NaAg2PS4 (P-42c)

NaAg2PS4 was derived from NaAg2SbS4 (I-42m; itself made from KAg2SbS4 by substitution) by replacing Sb by P, then rearranging the Na and Ag atoms into a pattern of space group P-42c.

Method
Structure relaxed by LDA in the program VASP. Also run on that structure: the hybrid HSE06@PBE (GPAW). Relaxed separately: the machine-learned potential MACE-MPA-0+D3(BJ).

Computing times, on virtual CPUs of a shared server
Method | k-points | One run
LDA (VASP) | 4×4×3 | not given
r2SCAN (GPAW) | 4×4×3 | 4.2 min on 4 CPUs
HSE06@PBE (GPAW) | 2×2×2 | 2.6 min on 4 CPUs
MACE-MPA-0+D3(BJ) | n/a | 1.1 s on 1 CPU
One run is the wall time to compute the 16-atom cell from scratch, at fixed geometry with those k-points, plus any analysis of its bands, orbitals and charges, which differs between methods.

The cell's proportions changed by 33% as it relaxed. The formation energy's elemental references include orthorhombic P and the S8 molecule.

Structure
data_NaAg2PS4
_symmetry_space_group_name_H-M 'P-42c'
_symmetry_Int_Tables_number 112
_cell_length_a 5.436
_cell_length_b 5.436
_cell_length_c 11.396
_cell_angle_alpha 90
_cell_angle_beta 90
_cell_angle_gamma 90
loop_
_atom_site_label
_atom_site_fract_x
_atom_site_fract_y
_atom_site_fract_z
Ag1 0 0.5 0.25
S1 0.2764 0.2086 0.1434
Na1 0.5 0.5 0
Ag2 0 0 0
P1 0.5 0 0.25

Na has 4 S at 2.58 Å; Ag has 4 S at 2.49 to 2.50 Å; P has 4 S at 2.06 Å.

Properties
Property | Method and value
Band gap (eV) | LDA gives 1.32, HSE06@PBE gives 2.58
Formation energy (eV/atom) | LDA gives −0.443, MACE-MPA-0+D3(BJ) gives −0.449
Volume per atom (Å³) | LDA gives 21.04, MACE-MPA-0+D3(BJ) gives 22.16
Harmonic-mean electron mass (m_e) | LDA gives 0.239

In LDA the gap is indirect; the valence edge is mainly S p and Ag d; the conduction edge is mainly S s and Ag s.

Stability
At 0 K, LDA finds almost no stiffness against one strain. In LDA another ordering, of space group I-42m, lies 56 meV/atom lower.